Relaxed structures: Mn3Al9Si

In Mn3Al9Si, one Mn atom in 6 was replaced by Mg, Cr or Mo. All runs used one cell of 26 atoms, in which the atoms and the lattice relaxed.

Mn3Al9Si (P63/mmc), spin-polarized, relaxed in SOGGA (VASP) (doubtful):
{"group": "P6_3/mmc", "cell": {"a": 7.427, "c": 7.566}, "sites": [["Al", "6h", 0.086, 0.543, 0.25], ["Al", "12k", 0.2004, 0.4008, 0.5642], ["Mn", "6h", 0.118, 0.236, 0.25], ["Si", "2a", 0, 0, 0]]}

Mg substituting for Mn in Mn3Al9Si (P63/mmc), 1 in 6, spin-polarized, relaxed in r2SCAN (our DFT code):
{"group": "Amm2", "cell": {"a": 7.712, "b": 7.524, "c": 13.133}, "sites": [["Al", "2a", 0, 0, 0.4584], ["Al", "2b", 0.5, 0, 0.5403], ["Al", "4c", 0.1908, 0, 0.7975], ["Al", "4c", 0.3205, 0, 0.2088], ["Al", "4d", 0, 0.1936, 0.2744], ["Al", "4e", 0.5, 0.1869, 0.7297], ["Al", "8f", 0.1937, 0.187, 0.6017], ["Al", "8f", 0.3125, 0.195, 0.3989], ["Mg", "2a", 0, 0, 0.1118], ["Mn", "2b", 0.5, 0, 0.8806], ["Mn", "4d", 0, 0.1744, 0.9413], ["Mn", "4e", 0.5, 0.1743, 0.06], ["Si", "4c", 0.2594, 0, 0.9915]]}

Mg substituting for Mn in Mn3Al9Si (P63/mmc), 1 in 6, spin-polarized, relaxed in PBEsol (our DFT code) (doubtful):
{"group": "Amm2", "cell": {"a": 7.625, "b": 7.493, "c": 13.073}, "sites": [["Al", "2a", 0, 0, 0.457], ["Al", "2b", 0.5, 0, 0.5413], ["Al", "4c", 0.186, 0, 0.8004], ["Al", "4c", 0.3233, 0, 0.2053], ["Al", "4d", 0, 0.1924, 0.276], ["Al", "4e", 0.5, 0.1853, 0.7283], ["Al", "8f", 0.1928, 0.1896, 0.5998], ["Al", "8f", 0.3148, 0.2004, 0.4007], ["Mg", "2a", 0, 0, 0.1109], ["Mn", "2b", 0.5, 0, 0.8746], ["Mn", "4d", 0, 0.1792, 0.9434], ["Mn", "4e", 0.5, 0.1775, 0.0632], ["Si", "4c", 0.265, 0, 0.9905]]}

Mg substituting for Mn in Mn3Al9Si (P63/mmc), 1 in 6, spin-polarized, relaxed in SOGGA (VASP) (doubtful):
{"group": "Amm2", "cell": {"a": 7.608, "b": 7.483, "c": 13.055}, "sites": [["Al", "2a", 0, 0, 0.457], ["Al", "2b", 0.5, 0, 0.5415], ["Al", "4c", 0.186, 0, 0.8001], ["Al", "4c", 0.3231, 0, 0.2055], ["Al", "4d", 0, 0.192, 0.2763], ["Al", "4e", 0.5, 0.1851, 0.7281], ["Al", "8f", 0.1928, 0.1897, 0.5999], ["Al", "8f", 0.3149, 0.2002, 0.4006], ["Mg", "2a", 0, 0, 0.111], ["Mn", "2b", 0.5, 0, 0.875], ["Mn", "4d", 0, 0.1784, 0.9436], ["Mn", "4e", 0.5, 0.1768, 0.0629], ["Si", "4c", 0.2647, 0, 0.9905]]}

Mg substituting for Mn in Mn3Al9Si (P63/mmc), 1 in 6, spin-polarized, relaxed in r2SCAN+rVV10 (our DFT code):
{"group": "Amm2", "cell": {"a": 7.699, "b": 7.513, "c": 13.115}, "sites": [["Al", "2a", 0, 0, 0.4583], ["Al", "2b", 0.5, 0, 0.5403], ["Al", "4c", 0.1906, 0, 0.7974], ["Al", "4c", 0.3204, 0, 0.2088], ["Al", "4d", 0, 0.1935, 0.2744], ["Al", "4e", 0.5, 0.1869, 0.7297], ["Al", "8f", 0.1936, 0.187, 0.6017], ["Al", "8f", 0.3125, 0.1948, 0.3988], ["Mg", "2a", 0, 0, 0.1119], ["Mn", "2b", 0.5, 0, 0.8807], ["Mn", "4d", 0, 0.1744, 0.9414], ["Mn", "4e", 0.5, 0.1742, 0.0599], ["Si", "4c", 0.2594, 0, 0.9916]]}

Cr substituting for Mn in Mn3Al9Si (P63/mmc), 1 in 6, spin-polarized, relaxed in r2SCAN (our DFT code):
{"group": "Amm2", "cell": {"a": 7.708, "b": 7.455, "c": 12.968}, "sites": [["Al", "2a", 0, 0, 0.4575], ["Al", "2b", 0.5, 0, 0.5432], ["Al", "4c", 0.1895, 0, 0.7985], ["Al", "4c", 0.311, 0, 0.202], ["Al", "4d", 0, 0.1862, 0.2712], ["Al", "4e", 0.5, 0.1865, 0.7293], ["Al", "8f", 0.1877, 0.1969, 0.601], ["Al", "8f", 0.3118, 0.1967, 0.3991], ["Cr", "2a", 0, 0, 0.1161], ["Mn", "2b", 0.5, 0, 0.8845], ["Mn", "4d", 0, 0.1743, 0.9398], ["Mn", "4e", 0.5, 0.1756, 0.0582], ["Si", "4c", 0.2498, 0, 0.0005]]}

Cr substituting for Mn in Mn3Al9Si (P63/mmc), 1 in 6, spin-polarized, relaxed in PBEsol (our DFT code) (doubtful):
{"group": "Amm2", "cell": {"a": 7.625, "b": 7.439, "c": 12.844}, "sites": [["Al", "2a", 0, 0, 0.4576], ["Al", "2b", 0.5, 0, 0.5418], ["Al", "4c", 0.1853, 0, 0.8017], ["Al", "4c", 0.3156, 0, 0.1977], ["Al", "4d", 0, 0.1868, 0.2713], ["Al", "4e", 0.5, 0.1864, 0.7282], ["Al", "8f", 0.1861, 0.2017, 0.5995], ["Al", "8f", 0.313, 0.2003, 0.4003], ["Cr", "2b", 0.5, 0, 0.8836], ["Mn", "2a", 0, 0, 0.1204], ["Mn", "4d", 0, 0.1819, 0.9404], ["Mn", "4e", 0.5, 0.1806, 0.0587], ["Si", "4c", 0.2457, 0, 0.0008]]}

Cr substituting for Mn in Mn3Al9Si (P63/mmc), 1 in 6, spin-polarized, relaxed in SOGGA (VASP) (doubtful):
{"group": "Amm2", "cell": {"a": 7.601, "b": 7.426, "c": 12.859}, "sites": [["Al", "2a", 0, 0, 0.457], ["Al", "2b", 0.5, 0, 0.5427], ["Al", "4c", 0.1851, 0, 0.8], ["Al", "4c", 0.3143, 0, 0.1985], ["Al", "4d", 0, 0.1857, 0.2714], ["Al", "4e", 0.5, 0.1856, 0.7281], ["Al", "8f", 0.1853, 0.1988, 0.6], ["Al", "8f", 0.3125, 0.1992, 0.4002], ["Cr", "2b", 0.5, 0, 0.8842], ["Mn", "2a", 0, 0, 0.118], ["Mn", "4d", 0, 0.1775, 0.941], ["Mn", "4e", 0.5, 0.1789, 0.0587], ["Si", "4c", 0.2483, 0, 0.001]]}

Cr substituting for Mn in Mn3Al9Si (P63/mmc), 1 in 6, spin-polarized, relaxed in r2SCAN+rVV10 (our DFT code):
{"group": "Amm2", "cell": {"a": 7.693, "b": 7.446, "c": 12.951}, "sites": [["Al", "2a", 0, 0, 0.4575], ["Al", "2b", 0.5, 0, 0.5432], ["Al", "4c", 0.1894, 0, 0.7983], ["Al", "4c", 0.3111, 0, 0.2021], ["Al", "4d", 0, 0.1861, 0.2712], ["Al", "4e", 0.5, 0.1864, 0.7292], ["Al", "8f", 0.1877, 0.1967, 0.601], ["Al", "8f", 0.312, 0.1966, 0.399], ["Cr", "2a", 0, 0, 0.116], ["Mn", "2b", 0.5, 0, 0.8846], ["Mn", "4d", 0, 0.1742, 0.9399], ["Mn", "4e", 0.5, 0.1756, 0.0582], ["Si", "4c", 0.2498, 0, 0.0004]]}

Mo substituting for Mn in Mn3Al9Si (P63/mmc), 1 in 6, spin-polarized, relaxed in r2SCAN (our DFT code):
{"group": "Amm2", "cell": {"a": 7.764, "b": 7.463, "c": 13.138}, "sites": [["Al", "2a", 0, 0, 0.4585], ["Al", "2b", 0.5, 0, 0.5433], ["Al", "4c", 0.1913, 0, 0.7998], ["Al", "4c", 0.3153, 0, 0.2022], ["Al", "4d", 0, 0.1893, 0.2734], ["Al", "4e", 0.5, 0.1864, 0.73], ["Al", "8f", 0.1902, 0.1928, 0.6007], ["Al", "8f", 0.3127, 0.1955, 0.3989], ["Mn", "2b", 0.5, 0, 0.8849], ["Mn", "4d", 0, 0.1741, 0.9375], ["Mn", "4e", 0.5, 0.1765, 0.0582], ["Mo", "2a", 0, 0, 0.1171], ["Si", "4c", 0.2538, 0, 0.9977]]}

Mo substituting for Mn in Mn3Al9Si (P63/mmc), 1 in 6, spin-polarized, relaxed in PBEsol (our DFT code) (doubtful):
{"group": "Amm2", "cell": {"a": 7.678, "b": 7.467, "c": 12.964}, "sites": [["Al", "2a", 0, 0, 0.4587], ["Al", "2b", 0.5, 0, 0.5425], ["Al", "4c", 0.1845, 0, 0.8036], ["Al", "4c", 0.3183, 0, 0.1983], ["Al", "4d", 0, 0.1898, 0.2746], ["Al", "4e", 0.5, 0.1865, 0.7285], ["Al", "8f", 0.1896, 0.1961, 0.5994], ["Al", "8f", 0.3145, 0.2017, 0.4006], ["Mn", "2b", 0.5, 0, 0.8781], ["Mn", "4d", 0, 0.1813, 0.9407], ["Mn", "4e", 0.5, 0.183, 0.0599], ["Mo", "2a", 0, 0, 0.1164], ["Si", "4c", 0.2611, 0, 0.9965]]}

Mo substituting for Mn in Mn3Al9Si (P63/mmc), 1 in 6, spin-polarized, relaxed in SOGGA (VASP) (doubtful):
{"group": "Amm2", "cell": {"a": 7.656, "b": 7.442, "c": 13.004}, "sites": [["Al", "2a", 0, 0, 0.458], ["Al", "2b", 0.5, 0, 0.5431], ["Al", "4c", 0.1869, 0, 0.802], ["Al", "4c", 0.3183, 0, 0.2001], ["Al", "4d", 0, 0.1889, 0.2747], ["Al", "4e", 0.5, 0.1854, 0.7286], ["Al", "8f", 0.1901, 0.1948, 0.5997], ["Al", "8f", 0.3153, 0.1984, 0.4001], ["Mn", "2b", 0.5, 0, 0.8812], ["Mn", "4d", 0, 0.1779, 0.9401], ["Mn", "4e", 0.5, 0.1785, 0.0592], ["Mo", "2a", 0, 0, 0.1162], ["Si", "4c", 0.2581, 0, 0.9964]]}

Mo substituting for Mn in Mn3Al9Si (P63/mmc), 1 in 6, spin-polarized, relaxed in r2SCAN+rVV10 (our DFT code):
{"group": "Amm2", "cell": {"a": 7.746, "b": 7.452, "c": 13.12}, "sites": [["Al", "2a", 0, 0, 0.4584], ["Al", "2b", 0.5, 0, 0.5433], ["Al", "4c", 0.1912, 0, 0.7998], ["Al", "4c", 0.3154, 0, 0.2023], ["Al", "4d", 0, 0.1892, 0.2735], ["Al", "4e", 0.5, 0.1864, 0.73], ["Al", "8f", 0.1902, 0.1926, 0.6008], ["Al", "8f", 0.313, 0.1954, 0.3988], ["Mn", "2b", 0.5, 0, 0.8848], ["Mn", "4d", 0, 0.174, 0.9376], ["Mn", "4e", 0.5, 0.1764, 0.0582], ["Mo", "2a", 0, 0, 0.1172], ["Si", "4c", 0.2539, 0, 0.9976]]}
